Relaxed structures: LaZn

In LaZn, every Zn atom was replaced by Ag or Hg. Each began in the structure of LaZn, and the atoms and the lattice relaxed within its symmetry.

LaZn (Pm-3m), relaxed in rSCAN (GPAW):
{"group": "Pm-3m", "cell": {"a": 3.752}, "sites": [["La", "1a", 0, 0, 0], ["Zn", "1b", 0.5, 0.5, 0.5]]}

LaHg (Pm-3m), relaxed in rSCAN (GPAW):
{"group": "Pm-3m", "cell": {"a": 3.911}, "sites": [["Hg", "1b", 0.5, 0.5, 0.5], ["La", "1a", 0, 0, 0]]}

LaAg (Pm-3m), held on the lattice of LaZn, relaxed in PBEsol (VASP):
{"group": "Pm-3m", "cell": {"a": 3.688}, "sites": [["Ag", "1b", 0.5, 0.5, 0.5], ["La", "1a", 0, 0, 0]]}

LaAg (Pm-3m), held on the lattice of LaZn, relaxed in PBE (GPAW):
{"group": "Pm-3m", "cell": {"a": 3.76}, "sites": [["Ag", "1b", 0.5, 0.5, 0.5], ["La", "1a", 0, 0, 0]]}

LaAg (Pm-3m), held on the lattice of LaZn, relaxed in rSCAN (GPAW):
{"group": "Pm-3m", "cell": {"a": 3.751}, "sites": [["Ag", "1b", 0.5, 0.5, 0.5], ["La", "1a", 0, 0, 0]]}
